Computed properties of Hf4SnS7Se3 (P3m1)

The starting structure is that of HfS2 (P-3m1), with 1/5 of the Hf replaced by Sn and 3/10 of the S replaced by Se in one ordered arrangement.

We optimised the atoms and lattice with plane-wave r2SCAN+D3(BJ) in VASP, keeping the symmetry. We then ran G0W0@PBEsol (VASP) on the result.

Computing times, on virtual CPUs of a shared AMD EPYC server
Method | k-points | One run
r2SCAN+D3(BJ) (VASP) | 10×10×1 | not given
r2SCAN+D3(BJ) (GPAW) | 10×10×1 | 7 min on 8 CPUs
r2SCAN+rVV10 (VASP) | 10×10×1 | not given
HSE06+D3(BJ) (VASP) | 6×6×1 | not given
G0W0@PBEsol (VASP) | 5×5×1 | not given
evGW0@r2SCAN (VASP) | 4×4×1 | not given
One run is the wall time to compute the 15-atom cell from scratch, at fixed geometry with those k-points, plus any analysis of its bands, orbitals and charges, which differs between methods.

The G0W0@PBEsol k-mesh misses a band edge, which was reached by a step of 0.14 eV along the r2SCAN+D3(BJ) bands. The formation energy's elemental references include the S8 molecule.

data_Hf4SnS7Se3
_symmetry_space_group_name_H-M 'P3m1'
_symmetry_Int_Tables_number 156
_cell_length_a 3.668
_cell_length_b 3.668
_cell_length_c 29.943
_cell_angle_alpha 90
_cell_angle_beta 90
_cell_angle_gamma 120
loop_
_atom_site_label
_atom_site_fract_x
_atom_site_fract_y
_atom_site_fract_z
S1 0.6667 0.3333 0.1559
S2 0.6667 0.3333 0.3508
S3 0.3333 0.6667 0.2502
S4 0.3333 0.6667 0.4451
S5 0.6667 0.3333 0.7474
S6 0.3333 0.6667 0.6471
S7 0.6667 0.3333 0.9539
Se1 0.3333 0.6667 0.0539
Se2 0.6667 0.3333 0.547
Se3 0.3333 0.6667 0.8504
Sn1 0 0 0.7963
Hf1 0 0 0.0003
Hf2 0 0 0.2031
Hf3 0 0 0.3979
Hf4 0 0 0.6007

Method | Band gap (eV) | Formation energy (eV/atom) | Volume per atom (Å³) | Harmonic-mean electron mass (m_e)
r2SCAN+D3(BJ) | 0.84 | −1.545 | 23.25 | 0.502
G0W0@PBEsol | 1.24 | n/a | n/a | n/a

In r2SCAN+D3(BJ) the gap is indirect; the valence edge is mainly Se p and S p; the conduction edge is mainly Hf d and Sn s. The self-consistent evGW0@r2SCAN in the program VASP gives a band gap of 1.42 eV. LDA in the program GPAW disagrees on the band gap, giving 0.38 eV. Rev-vdW-DF2 in the program VASP disagrees on the band gap, giving 0.41 eV.

At 0 K, the machine-learned potential PET-OMAD-S+D3(BJ) finds no imaginary vibration in a supercell of 60 atoms.